Relaxed structures: WSiGe

Films of WSiGe with (0001) faces were cut to different thicknesses. Each has the bulk's composition, and bare surfaces. The in-plane lattice was held at the bulk's, and all atoms relaxed.

WSiGe (P3212), relaxed in PBEsol:
{"group": "P3_212", "cell": {"a": 4.679, "c": 6.69}, "sites": [["Ge", "3a", 0.1695, 0.3391, "1/3"], ["Si", "3a", 0.5001, 0.0003, "1/3"], ["W", "3a", 0.3364, 0.1682, 0]]}

The (0001) surface of WSiGe (P3212), 4.5 Å film, relaxed in PBEsol:
6
Lattice="4.6794 0 0 -2.3397 4.0525 0 0 0 15.23" pbc="T T F"
Ge 2.408 2.743 6.152
Si -0.075 1.31 6.434
W 2.349 0.007 6.801
W 1.18 2.03 8.429
Si -1.243 3.333 8.796
Ge 3.58 0.714 9.078

The (0001) surface of WSiGe (P3212), 4.5 Å film, relaxed in r2SCAN (doubtful: this method may have relaxed the cell to another structure than the given one):
6
Lattice="4.6897 0 0 -2.3449 4.0614 0 0 0 15.23" pbc="T T F"
Ge 2.321 2.867 6.132
Si -0.148 1.45 6.486
W 2.245 0.228 6.766
W 1.32 1.831 8.464
Si -1.163 3.208 8.744
Ge 3.643 0.576 9.098

The (0001) surface of WSiGe (P3212), 6.7 Å film, relaxed in PBEsol:
9
Lattice="4.6794 0 0 -2.3397 4.0525 0 0 0 17.46" pbc="T T F"
Ge 2.29 2.608 6.289
Si 0.028 1.365 6.483
W -0.029 3.989 6.7
Ge 3.56 0.646 8.73
W 1.155 2.035 8.73
Si -1.255 3.426 8.73
W -1.129 2.083 10.76
Si 1.172 3.345 10.977
Ge 1.226 0.765 11.171

The (0001) surface of WSiGe (P3212), 6.7 Å film, relaxed in r2SCAN:
9
Lattice="4.6897 0 0 -2.3449 4.0614 0 0 0 17.46" pbc="T T F"
Ge 2.29 2.61 6.284
Si 0.033 1.37 6.483
W -0.031 3.995 6.706
Ge 3.575 0.644 8.73
W 1.156 2.04 8.73
Si -1.263 3.437 8.73
W -1.13 2.091 10.754
Si 1.175 3.348 10.977
Ge 1.23 0.773 11.176

The (0001) surface of WSiGe (P3212), 8.9 Å film, relaxed in PBEsol:
12
Lattice="4.6794 0 0 -2.3397 4.0525 0 0 0 19.69" pbc="T T F"
Ge 2.253 2.646 6.288
Si 0.026 1.401 6.49
W -0.047 4.036 6.727
Ge 3.553 0.669 8.744
Si -1.259 3.381 8.712
W 1.165 2.056 8.776
Ge 1.127 0.669 10.946
W -1.165 2.056 10.914
Si 1.259 3.381 10.978
W 0.047 4.036 12.962
Si -0.026 1.401 13.2
Ge 2.427 2.646 13.402

The (0001) surface of WSiGe (P3212), 8.9 Å film, relaxed in r2SCAN:
12
Lattice="4.6897 0 0 -2.3449 4.0614 0 0 0 19.69" pbc="T T F"
Ge 2.25 2.645 6.282
Si 0.034 1.408 6.491
W -0.047 4.045 6.723
Ge 3.567 0.666 8.738
Si -1.267 3.395 8.706
W 1.169 2.061 8.782
W -1.169 2.061 10.908
Ge 1.123 0.666 10.952
Si 1.267 3.395 10.984
W 0.047 4.045 12.967
Si -0.034 1.408 13.199
Ge 2.44 2.645 13.408

The (0001) surface of WSiGe (P3212), 11.1 Å film, relaxed in PBEsol:
15
Lattice="4.6794 0 0 -2.3397 4.0525 0 0 0 21.9199" pbc="T T F"
Ge 2.264 2.65 6.282
Si 0.058 1.413 6.488
W -0.036 4.043 6.728
Ge 3.579 0.688 8.729
Si -1.249 3.365 8.708
W 1.181 2.058 8.801
Ge 1.16 0.669 10.96
W -1.139 2.044 10.96
Si 1.21 3.4 10.96
W 0.033 4.047 13.119
Si -0.05 1.288 13.212
Ge 2.386 2.756 13.191
W 1.143 2 15.192
Si -1.087 3.396 15.432
Ge 3.427 0.635 15.638

The (0001) surface of WSiGe (P3212), 11.1 Å film, relaxed in r2SCAN:
15
Lattice="4.6897 0 0 -2.3449 4.0614 0 0 0 21.9199" pbc="T T F"
Ge 2.273 2.652 6.274
Si 0.053 1.42 6.486
W -0.039 4.052 6.741
Ge 3.6 0.693 8.724
Si -1.264 3.366 8.705
W 1.184 2.064 8.783
Ge 1.163 0.671 10.96
W -1.14 2.05 10.96
Si 1.215 3.409 10.96
W 0.034 4.055 13.137
Si -0.062 1.283 13.215
Ge 2.4 2.771 13.196
W 1.144 2.002 15.179
Si -1.088 3.398 15.434
Ge 3.433 0.643 15.646
